Relaxed structures: MnFe2Pd2Ni7

In MnFe2Pd2Ni7, one Pd atom in 8 was replaced by Co, Pt or Au. All runs used one cell of 48 atoms, in which the atoms and the lattice relaxed.

MnFe2Pd2Ni7 (P-4m2), spin-polarized, relaxed in r2SCAN:
{"group": "P-4m2", "cell": {"a": 3.616, "c": 10.838}, "sites": [["Fe", "2e", 0, 0, 0.3426], ["Mn", "1a", 0, 0, 0], ["Ni", "1b", 0.5, 0.5, 0], ["Ni", "2f", 0.5, 0.5, 0.3431], ["Ni", "2g", 0, 0.5, 0.4999], ["Ni", "2g", 0, 0.5, 0.824], ["Pd", "2g", 0, 0.5, 0.1742]]}

MnFe2Pd2Ni7 (P-4m2), spin-polarized, relaxed in PBEsol:
{"group": "P-4m2", "cell": {"a": 3.584, "c": 10.733}, "sites": [["Fe", "2e", 0, 0, 0.3427], ["Mn", "1a", 0, 0, 0], ["Ni", "1b", 0.5, 0.5, 0], ["Ni", "2f", 0.5, 0.5, 0.3427], ["Ni", "2g", 0, 0.5, 0.5001], ["Ni", "2g", 0, 0.5, 0.8248], ["Pd", "2g", 0, 0.5, 0.1732]]}

Co substituting for Pd in MnFe2Pd2Ni7 (P-4m2), 1 in 8, spin-polarized, relaxed in r2SCAN:
48
Lattice="0 7.1966 0 -7.2261 0 0 3.613 3.5983 10.811" pbc="T T T"
Mn -3.613 0 -0.001
Mn 0 0.045 0.041
Ni -5.445 1.799 0.034
Ni -1.781 1.799 0.034
Mn -3.613 3.599 -0.001
Mn 0 3.553 0.041
Ni -5.432 5.397 0.008
Ni -1.794 5.397 0.008
Pd -3.613 1.799 1.882
Co 0 1.799 1.927
Ni -5.452 3.566 1.898
Ni -1.774 3.566 1.898
Pd -3.613 5.397 1.874
Pd 0 5.397 1.884
Ni -5.452 7.229 1.898
Ni -1.774 7.229 1.898
Ni -5.434 1.799 3.692
Ni -1.792 1.799 3.692
Fe 0 3.544 3.655
Fe -3.613 3.603 3.701
Ni -5.421 5.397 3.696
Ni -1.805 5.397 3.696
Fe -3.613 7.192 3.701
Fe 0 7.251 3.655
Ni -3.613 1.799 5.402
Ni 0 1.799 5.405
Ni -1.804 3.596 5.397
Ni 1.804 3.596 5.397
Ni -3.613 5.397 5.399
Ni 0 5.397 5.383
Ni -1.804 7.199 5.397
Ni 1.804 7.199 5.397
Fe -3.613 3.595 7.106
Fe 0 3.605 7.107
Ni -1.807 5.397 7.098
Ni 1.807 5.397 7.098
Fe -3.613 7.2 7.106
Fe 0 7.19 7.107
Ni -1.807 8.996 7.103
Ni 1.807 8.996 7.103
Pd -1.812 3.601 8.939
Pd 1.812 3.601 8.939
Ni -3.613 5.397 8.918
Ni 0 5.397 8.898
Pd -1.812 7.194 8.939
Pd 1.812 7.194 8.939
Ni -3.613 8.996 8.926
Ni 0 8.996 8.907

Co substituting for Pd in MnFe2Pd2Ni7 (P-4m2), 1 in 8, spin-polarized, relaxed in PBEsol:
48
Lattice="0 7.1348 0 -7.1632 0 0 3.5816 3.5674 10.6997" pbc="T T T"
Mn -3.582 0.001 0.001
Mn 0 0.047 0.045
Ni -5.408 1.784 0.037
Ni -1.755 1.784 0.037
Mn 0 3.52 0.045
Mn -3.582 3.566 0.001
Ni -5.384 5.351 0.009
Ni -1.78 5.351 0.009
Pd -3.582 5.351 1.846
Pd -3.582 1.784 1.852
Co 0 1.784 1.898
Ni -5.406 3.537 1.869
Ni -1.757 3.537 1.869
Pd 0 5.351 1.853
Ni -5.406 7.165 1.869
Ni -1.757 7.165 1.869
Ni -5.395 1.784 3.641
Ni -1.768 1.784 3.641
Fe 0 3.51 3.612
Fe 0 7.193 3.612
Fe -3.582 3.571 3.662
Ni -5.373 5.351 3.651
Ni -1.79 5.351 3.651
Fe -3.582 7.131 3.662
Ni -3.582 1.784 5.337
Ni -5.375 3.564 5.338
Ni -1.788 3.564 5.338
Ni -3.582 5.351 5.342
Ni 0 5.351 5.331
Ni -5.375 7.139 5.338
Ni -1.788 7.139 5.338
Ni 0 8.918 5.356
Fe -3.582 3.562 7.03
Fe 0 3.578 7.035
Ni -1.792 5.351 7.03
Ni 1.792 5.351 7.03
Fe -3.582 7.141 7.03
Fe 0 7.124 7.035
Ni -1.791 8.918 7.036
Ni 1.791 8.918 7.036
Ni -3.582 5.351 8.83
Ni 0 5.351 8.833
Ni -3.582 8.918 8.845
Ni 0 8.918 8.831
Pd -1.797 3.571 8.86
Pd 1.797 3.571 8.86
Pd -1.797 7.131 8.86
Pd 1.797 7.131 8.86

Pt substituting for Pd in MnFe2Pd2Ni7 (P-4m2), 1 in 8, spin-polarized, relaxed in r2SCAN:
48
Lattice="0 7.2339 0 -7.2398 0 0 3.6199 3.617 10.8345" pbc="T T T"
Ni -5.434 1.808 0
Ni -1.806 1.808 0
Ni -5.429 5.425 0
Ni -1.81 5.425 0
Pd -3.62 1.808 1.886
Pt 0 1.808 1.891
Ni -5.429 3.619 1.906
Ni -1.811 3.619 1.906
Pd -3.62 5.425 1.887
Pd 0 5.425 1.888
Ni -5.429 7.232 1.906
Ni -1.811 7.232 1.906
Ni -5.429 1.808 3.719
Ni -1.811 1.808 3.719
Fe -3.62 3.617 3.713
Fe 0 3.617 3.715
Ni -5.429 5.425 3.717
Ni -1.811 5.425 3.717
Fe -3.62 7.234 3.713
Fe 0 7.233 3.715
Ni -3.62 1.808 5.416
Ni -1.81 3.617 5.419
Ni 1.81 3.617 5.419
Ni -3.62 5.425 5.417
Ni 0 5.425 5.416
Ni -1.81 7.234 5.419
Ni 1.81 7.234 5.419
Ni 0 9.042 5.424
Fe -3.62 3.616 7.122
Fe 0 3.619 7.123
Ni -1.81 5.425 7.116
Ni 1.81 5.425 7.116
Fe -3.62 7.235 7.122
Fe 0 7.232 7.123
Ni -1.811 9.042 7.118
Ni 1.811 9.042 7.118
Pd -1.81 3.617 8.947
Pd 1.81 3.617 8.947
Ni -3.62 5.425 8.919
Ni 0 5.425 8.928
Pd -1.81 7.234 8.947
Pd 1.81 7.234 8.947
Ni -3.62 9.042 8.928
Ni 0 9.042 8.926
Mn 0 3.617 10.833
Mn -3.62 7.237 10.831
Mn 0 7.234 10.833
Mn -3.62 10.848 10.831

Pt substituting for Pd in MnFe2Pd2Ni7 (P-4m2), 1 in 8, spin-polarized, relaxed in PBEsol:
48
Lattice="0 7.17 0 -7.1751 0 0 3.5876 3.585 10.7328" pbc="T T T"
Ni -5.386 1.792 -0.001
Ni -1.789 1.792 -0.001
Ni -5.381 5.378 0
Ni -1.794 5.378 0
Pd -3.588 1.793 1.858
Pt 0 1.792 1.859
Ni -5.381 3.587 1.879
Ni -1.794 3.587 1.879
Pd -3.588 5.378 1.858
Pd 0 5.378 1.86
Ni -5.381 7.168 1.879
Ni -1.794 7.168 1.879
Ni -5.383 1.793 3.679
Ni -1.792 1.793 3.679
Fe -3.588 3.586 3.679
Fe 0 3.586 3.682
Ni -5.38 5.378 3.678
Ni -1.795 5.378 3.678
Fe -3.588 7.169 3.679
Fe 0 7.169 3.682
Ni -3.588 1.793 5.365
Ni -1.794 3.585 5.367
Ni 1.794 3.585 5.367
Ni -3.588 5.378 5.367
Ni 0 5.378 5.367
Ni -1.794 7.17 5.367
Ni 1.794 7.17 5.367
Ni 0 8.963 5.375
Fe -3.588 3.584 7.055
Fe 0 3.586 7.056
Ni -1.793 5.378 7.054
Ni 1.793 5.378 7.054
Fe -3.588 7.171 7.055
Fe 0 7.169 7.056
Ni -1.796 8.963 7.056
Ni 1.796 8.963 7.056
Ni -3.588 5.378 8.843
Pd -1.794 3.585 8.873
Pd 1.794 3.585 8.873
Ni 0 5.378 8.856
Pd -1.794 7.17 8.873
Pd 1.794 7.17 8.873
Ni -3.588 8.963 8.854
Ni 0 8.963 8.852
Mn 0 3.585 10.732
Mn -3.588 7.173 10.729
Mn 0 7.17 10.732
Mn -3.588 10.752 10.729

Au substituting for Pd in MnFe2Pd2Ni7 (P-4m2), 1 in 8, spin-polarized, relaxed in r2SCAN:
48
Lattice="0 7.2456 0 -7.2326 0 0 3.6163 3.6228 10.8603" pbc="T T T"
Pd -3.616 1.811 1.892
Au 0 1.811 1.873
Ni -5.415 3.634 1.915
Ni -1.818 3.634 1.915
Pd -3.616 5.434 1.895
Pd 0 5.434 1.893
Ni -5.415 7.234 1.915
Ni -1.818 7.234 1.915
Ni -5.417 1.811 3.739
Ni -1.816 1.811 3.739
Fe -3.616 3.623 3.726
Fe 0 3.648 3.75
Ni -5.424 5.434 3.734
Ni -1.809 5.434 3.734
Fe -3.616 7.246 3.726
Fe 0 7.22 3.75
Ni -1.811 3.624 5.436
Ni 1.811 3.624 5.436
Ni -3.616 5.434 5.434
Ni 0 5.434 5.44
Ni -1.811 7.244 5.436
Ni 1.811 7.244 5.436
Ni -3.616 9.057 5.433
Ni 0 9.057 5.433
Fe -3.616 3.626 7.141
Fe 0 3.619 7.137
Ni -1.808 5.434 7.136
Ni 1.808 5.434 7.136
Fe -3.616 7.243 7.141
Fe 0 7.249 7.137
Ni -1.809 9.057 7.132
Ni 1.809 9.057 7.132
Ni -3.616 5.434 8.942
Ni 0 5.434 8.947
Ni -3.616 9.057 8.934
Ni 0 9.057 8.946
Pd -1.805 3.621 8.962
Pd 1.805 3.621 8.962
Pd -1.805 7.247 8.962
Pd 1.805 7.247 8.962
Ni -1.799 5.434 10.843
Ni 1.799 5.434 10.843
Mn -3.616 7.276 10.834
Mn -3.616 10.839 10.834
Mn 0 3.623 10.858
Mn 0 7.246 10.858
Ni -1.8 9.057 10.857
Ni 1.8 9.057 10.857

Au substituting for Pd in MnFe2Pd2Ni7 (P-4m2), 1 in 8, spin-polarized, relaxed in PBEsol:
48
Lattice="0 7.1797 0 -7.1685 0 0 3.5843 3.5899 10.7595" pbc="T T T"
Pd -3.584 1.795 1.863
Au 0 1.795 1.85
Ni -5.366 3.602 1.887
Ni -1.803 3.602 1.887
Pd -3.584 5.385 1.865
Pd 0 5.385 1.863
Ni -5.366 7.168 1.887
Ni -1.803 7.168 1.887
Ni -5.367 1.795 3.701
Ni -1.802 1.795 3.701
Fe -3.584 3.589 3.691
Fe 0 3.614 3.713
Ni -5.376 5.385 3.693
Ni -1.792 5.385 3.693
Fe -3.584 7.18 3.691
Fe 0 7.155 3.713
Ni 0 1.795 5.381
Ni -1.794 3.591 5.384
Ni 1.794 3.591 5.384
Ni -3.584 5.385 5.383
Ni 0 5.385 5.389
Ni -1.794 7.178 5.384
Ni 1.794 7.178 5.384
Ni -3.584 8.975 5.386
Fe -3.584 3.593 7.075
Fe 0 3.586 7.071
Ni -1.792 5.385 7.075
Ni 1.792 5.385 7.075
Fe -3.584 7.177 7.075
Fe 0 7.184 7.071
Ni -1.792 8.975 7.071
Ni 1.792 8.975 7.071
Pd -1.789 3.588 8.891
Pd 1.789 3.588 8.891
Ni -3.584 5.385 8.871
Ni 0 5.385 8.869
Pd -1.789 7.181 8.891
Pd 1.789 7.181 8.891
Ni -3.584 8.975 8.864
Ni 0 8.975 8.87
Ni -1.781 5.385 10.743
Ni 1.781 5.385 10.743
Mn -3.584 7.208 10.735
Mn -3.584 10.742 10.735
Mn 0 3.589 10.757
Mn 0 7.18 10.757
Ni -1.787 8.975 10.756
Ni 1.787 8.975 10.756
